Relaxed structures: Cu5S4

One point defect at a time was put into Cu5S4: Cu vacancy (site 1 of 3); Cu vacancy (site 2 of 3). The perfect cell has 36 atoms. Its lattice was held, and the atoms relaxed.

Cu5S4 (I-42m), relaxed in PBEsol (VASP):
{"group": "I-42m", "cell": {"a": 5.225, "c": 10.512}, "sites": [["Cu", "2a", 0, 0, 0], ["Cu", "4c", 0, 0.5, 0], ["Cu", "4e", 0, 0, 0.2454], ["S", "8i", 0.2431, 0.2431, 0.6271]]}

A neutral Cu vacancy (site 1 of 3) in Cu5S4 (I-42m), 36-atom cell, relaxed in PBEsol (VASP):
{"group": "I-4m2", "cell": {"a": 7.39, "c": 21.023}, "sites": [["Cu", "2b", 0, 0, 0.5], ["Cu", "2c", 0, 0.5, 0.25], ["Cu", "2d", 0, 0.5, 0.75], ["Cu", "4e", 0, 0, 0.1199], ["Cu", "4e", 0, 0, 0.3773], ["Cu", "4f", 0, 0.5, 0.1228], ["Cu", "4f", 0, 0.5, 0.6273], ["Cu", "8g", 0.2442, 0.2442, 0], ["Cu", "8h", 0.2496, 0.2504, 0.25], ["S", "8i", 0, 0.2421, 0.8138], ["S", "8i", 0, 0.2458, 0.3143], ["S", "8i", 0, 0.252, 0.0625], ["S", "8i", 0, 0.2569, 0.5625]]}

A neutral Cu vacancy (site 2 of 3) in Cu5S4 (I-42m), 36-atom cell, relaxed in PBEsol (VASP):
{"group": "F222", "cell": {"a": 10.451, "b": 10.451, "c": 21.023}, "sites": [["Cu", "4b", 0, 0, 0.5], ["Cu", "4c", 0.25, 0.25, 0.25], ["Cu", "4d", 0.25, 0.25, 0.75], ["Cu", "8e", 0.2189, 0, 0], ["Cu", "8g", 0, 0, 0.2496], ["Cu", "8h", 0.25, 0.25, 0.5016], ["Cu", "8j", 0.0017, 0.25, 0.25], ["Cu", "16k", 0.0049, 0.2496, 0.3743], ["Cu", "16k", 0.2493, 0.0031, 0.6226], ["S", "16k", 0.1255, 0.125, 0.438], ["S", "16k", 0.1259, 0.123, 0.6865], ["S", "16k", 0.1261, 0.1346, 0.9334], ["S", "16k", 0.1297, 0.1212, 0.1863]]}
